Relaxed structures: NbC

One point defect at a time was put into NbC: C vacancy; Nb vacancy; N interstitial. The perfect cell has 54 atoms. Its lattice was held, and the atoms relaxed.

A neutral N interstitial in NbC (Fm-3m), 54-atom cell, relaxed in r2SCAN (VASP):
{"group": "R3m", "cell": {"a": 9.506, "c": 23.285}, "sites": [["C", "3a", 0, 0, 0.1511], ["C", "3a", 0, 0, 0.496], ["C", "3a", 0, 0, 0.8294], ["C", "9b", 0.1077, 0.5539, 0.7181], ["C", "9b", 0.1091, 0.2182, 0.7185], ["C", "9b", 0.111, 0.5555, 0.0514], ["C", "9b", 0.2186, 0.4371, 0.9433], ["C", "9b", 0.2208, 0.1104, 0.6087], ["C", "9b", 0.2222, 0.4444, 0.6067], ["C", "18c", 0.0002, 0.3347, 0.496], ["N", "3a", 0, 0, 0.2078], ["Nb", "3a", 0, 0, 0.3321], ["Nb", "3a", 0, 0, 0.6636], ["Nb", "3a", 0, 0, 0.9965], ["Nb", "9b", 0.0894, 0.5447, 0.8861], ["Nb", "9b", 0.108, 0.554, 0.5522], ["Nb", "9b", 0.1098, 0.2197, 0.5519], ["Nb", "9b", 0.22, 0.4401, 0.7692], ["Nb", "9b", 0.2202, 0.4404, 0.4417], ["Nb", "9b", 0.2214, 0.1107, 0.442], ["Nb", "18c", 0.0039, 0.337, 0.6632]]}

A neutral N interstitial in NbC (Fm-3m), 54-atom cell, relaxed in PBEsol (Quantum ESPRESSO):
{"group": "R3m", "cell": {"a": 9.434, "c": 23.109}, "sites": [["C", "3a", 0, 0, 0.1521], ["C", "3a", 0, 0, 0.496], ["C", "3a", 0, 0, 0.8294], ["C", "9b", 0.1084, 0.5542, 0.7181], ["C", "9b", 0.1094, 0.2187, 0.7184], ["C", "9b", 0.111, 0.5555, 0.0514], ["C", "9b", 0.2188, 0.4376, 0.9429], ["C", "9b", 0.2197, 0.1099, 0.6087], ["C", "9b", 0.2218, 0.1109, 0.9402], ["C", "18c", 0.0005, 0.3328, 0.8292], ["N", "3a", 0, 0, 0.2091], ["Nb", "3a", 0, 0, 0.3317], ["Nb", "3a", 0, 0, 0.6636], ["Nb", "3a", 0, 0, 0.9963], ["Nb", "9b", 0.0894, 0.5447, 0.8862], ["Nb", "9b", 0.1078, 0.5539, 0.552], ["Nb", "9b", 0.1103, 0.2206, 0.5519], ["Nb", "9b", 0.2196, 0.4393, 0.7698], ["Nb", "9b", 0.2206, 0.4412, 0.4415], ["Nb", "9b", 0.2217, 0.1109, 0.4416], ["Nb", "18c", 0.0029, 0.3359, 0.6632]]}
